Relaxed structures: HfCrP

In HfCrP, a fraction x of the P atoms was replaced by As. Every composition used one cell of 9 atoms with 3 of these sites, and the atoms and the lattice relaxed.

HfCrP (P-62m), relaxed in r2SCAN+rVV10:
{"group": "P-62m", "cell": {"a": 6.587, "c": 3.359}, "sites": [["Cr", "3g", 0, 0.2488, 0.5], ["Hf", "3f", 0, 0.597, 0], ["P", "1a", 0, 0, 0], ["P", "2d", "1/3", "2/3", 0.5]]}

HfCrP (P-62m), relaxed in HSE06:
{"group": "P-62m", "cell": {"a": 6.611, "c": 3.346}, "sites": [["Cr", "3g", 0, 0.2502, 0.5], ["Hf", "3f", 0, 0.604, 0], ["P", "1a", 0, 0, 0], ["P", "2d", "1/3", "2/3", 0.5]]}

HfCrP (P-62m), relaxed in HSE03:
{"group": "P-62m", "cell": {"a": 6.612, "c": 3.35}, "sites": [["Cr", "3g", 0, 0.25, 0.5], ["Hf", "3f", 0, 0.6034, 0], ["P", "1a", 0, 0, 0], ["P", "2d", "1/3", "2/3", 0.5]]}

Hf3Cr3AsP2 (P-62m), relaxed in PBEsol:
{"group": "P-62m", "cell": {"a": 6.602, "c": 3.407}, "sites": [["As", "1a", 0, 0, 0], ["Cr", "3g", 0, 0.2563, 0.5], ["Hf", "3f", 0, 0.5887, 0], ["P", "2d", "1/3", "2/3", 0.5]]}

Hf3Cr3AsP2 (P-62m), relaxed in r2SCAN+rVV10:
{"group": "P-62m", "cell": {"a": 6.637, "c": 3.411}, "sites": [["As", "1a", 0, 0, 0], ["Cr", "3g", 0, 0.257, 0.5], ["Hf", "3f", 0, 0.5907, 0], ["P", "2d", "1/3", "2/3", 0.5]]}

Hf3Cr3AsP2 (P-62m), relaxed in HSE06:
{"group": "P-62m", "cell": {"a": 6.662, "c": 3.393}, "sites": [["As", "1a", 0, 0, 0], ["Cr", "3g", 0, 0.2581, 0.5], ["Hf", "3f", 0, 0.5967, 0], ["P", "2d", "1/3", "2/3", 0.5]]}

Hf3Cr3AsP2 (P-62m), relaxed in HSE03:
{"group": "P-62m", "cell": {"a": 6.663, "c": 3.398}, "sites": [["As", "1a", 0, 0, 0], ["Cr", "3g", 0, 0.2581, 0.5], ["Hf", "3f", 0, 0.5959, 0], ["P", "2d", "1/3", "2/3", 0.5]]}

Hf3Cr3As2P (P-6), relaxed in PBEsol:
{"group": "P-6", "cell": {"a": 6.674, "c": 3.422}, "sites": [["As", "1d", "1/3", "2/3", 0.5], ["As", "1e", "2/3", "1/3", 0], ["Cr", "3k", 0.409, 0.0828, 0.5], ["Hf", "3j", 0.0694, 0.7465, 0], ["P", "1b", 0, 0, 0.5]]}

Hf3Cr3As2P (P-6), relaxed in r2SCAN+rVV10:
{"group": "P-6", "cell": {"a": 6.709, "c": 3.426}, "sites": [["As", "1d", "1/3", "2/3", 0.5], ["As", "1e", "2/3", "1/3", 0], ["Cr", "3k", 0.4083, 0.0818, 0.5], ["Hf", "3j", 0.0675, 0.744, 0], ["P", "1b", 0, 0, 0.5]]}

Hf3Cr3As2P (P-6), relaxed in HSE06:
{"group": "P-6", "cell": {"a": 6.739, "c": 3.408}, "sites": [["As", "1d", "1/3", "2/3", 0.5], ["As", "1e", "2/3", "1/3", 0], ["Cr", "3k", 0.4077, 0.081, 0.5], ["Hf", "3j", 0.0602, 0.7355, 0], ["P", "1b", 0, 0, 0.5]]}

Hf3Cr3As2P (P-6), relaxed in HSE03:
{"group": "P-6", "cell": {"a": 6.74, "c": 3.413}, "sites": [["As", "1d", "1/3", "2/3", 0.5], ["As", "1e", "2/3", "1/3", 0], ["Cr", "3k", 0.4077, 0.081, 0.5], ["Hf", "3j", 0.0609, 0.7363, 0], ["P", "1b", 0, 0, 0.5]]}

HfCrAs (P-62m), relaxed in PBEsol:
{"group": "P-62m", "cell": {"a": 6.747, "c": 3.436}, "sites": [["As", "1a", 0, 0, 0], ["As", "2d", "1/3", "2/3", 0.5], ["Cr", "3g", 0, 0.2514, 0.5], ["Hf", "3f", 0, 0.5969, 0]]}

HfCrAs (P-62m), relaxed in r2SCAN+rVV10:
{"group": "P-62m", "cell": {"a": 6.78, "c": 3.442}, "sites": [["As", "1a", 0, 0, 0], ["As", "2d", "1/3", "2/3", 0.5], ["Cr", "3g", 0, 0.2523, 0.5], ["Hf", "3f", 0, 0.5993, 0]]}

HfCrAs (P-62m), relaxed in HSE06:
{"group": "P-62m", "cell": {"a": 6.81, "c": 3.428}, "sites": [["As", "1a", 0, 0, 0], ["As", "2d", "1/3", "2/3", 0.5], ["Cr", "3g", 0, 0.2529, 0.5], ["Hf", "3f", 0, 0.6073, 0]]}

HfCrAs (P-62m), relaxed in HSE03:
{"group": "P-62m", "cell": {"a": 6.812, "c": 3.432}, "sites": [["As", "1a", 0, 0, 0], ["As", "2d", "1/3", "2/3", 0.5], ["Cr", "3g", 0, 0.2529, 0.5], ["Hf", "3f", 0, 0.6067, 0]]}
